Relaxed structures: TaAl2

Superlattices of TaAl2 and TaSi2 were built with (100) interfaces. Each has n planes of Al and then n of Si, and n was varied. Indices refer to the conventional cell of the ordered crystal (Pnma). On the cubic axes of the simpler crystal in which Al and Ta aren't told apart, (100) is of the type {110}. Each stands free: its atoms and lattice relaxed, so the two kinds of layer share one in-plane lattice. The two pure crystals are given unstrained, in the same structure.

TaAl2 (Pnma), relaxed in r2SCAN (VASP):
{"group": "Pnma", "cell": {"a": 5.671, "b": 3.827, "c": 8.845}, "sites": [["Al", "4c", 0.1213, 0.25, 0.5689], ["Al", "4c", 0.143, 0.25, 0.2365], ["Ta", "4c", 0.1213, 0.25, 0.8967]]}

TaAl2 (Pnma), relaxed in PBEsol (GPAW):
{"group": "Pnma", "cell": {"a": 5.668, "b": 3.817, "c": 8.847}, "sites": [["Al", "4c", 0.1214, 0.25, 0.5697], ["Al", "4c", 0.1429, 0.25, 0.2366], ["Ta", "4c", 0.121, 0.25, 0.8976]]}

TaAlSi (Pmn21), 2 + 2 superlattice, relaxed in PBEsol (GPAW):
{"group": "Pmn2_1", "cell": {"a": 3.671, "b": 5.767, "c": 8.628}, "sites": [["Al", "2a", 0, 0.3876, 0.2855], ["Al", "2a", 0, 0.3901, 0.9362], ["Si", "2a", 0, 0.8597, 0.5669], ["Si", "2a", 0, 0.9054, 0.2063], ["Ta", "2a", 0, 0.3803, 0.6156], ["Ta", "2a", 0, 0.9189, 0.8894]]}

TaAlSi (P21/m), 4 + 4 superlattice, relaxed in PBEsol (GPAW):
{"group": "P2_1/m", "cell": {"a": 8.655, "b": 3.641, "c": 11.65, "beta": 90.44}, "sites": [["Al", "2e", 0.0864, 0.25, 0.1818], ["Al", "2e", 0.2463, 0.75, 0.0633], ["Al", "2e", 0.2727, 0.75, 0.8193], ["Al", "2e", 0.4248, 0.25, 0.9381], ["Si", "2e", 0.0536, 0.25, 0.6999], ["Si", "2e", 0.1768, 0.75, 0.5812], ["Si", "2e", 0.303, 0.75, 0.3249], ["Si", "2e", 0.4433, 0.25, 0.436], ["Ta", "2e", 0.0953, 0.25, 0.9313], ["Ta", "2e", 0.126, 0.25, 0.4191], ["Ta", "2e", 0.3705, 0.25, 0.6564], ["Ta", "2e", 0.4053, 0.25, 0.1932]]}

TaSi2 (Pnma), relaxed in r2SCAN (VASP):
{"group": "Pnma", "cell": {"a": 6.225, "b": 3.327, "c": 8.823}, "sites": [["Si", "4c", 0.0829, 0.25, 0.1114], ["Si", "4c", 0.1303, 0.25, 0.5402], ["Ta", "4c", 0.2484, 0.75, 0.3218]]}

TaSi2 (Pnma), relaxed in PBEsol (GPAW):
{"group": "Pnma", "cell": {"a": 6.214, "b": 3.312, "c": 8.813}, "sites": [["Si", "4c", 0.0807, 0.25, 0.1127], ["Si", "4c", 0.131, 0.25, 0.5407], ["Ta", "4c", 0.2485, 0.75, 0.3217]]}
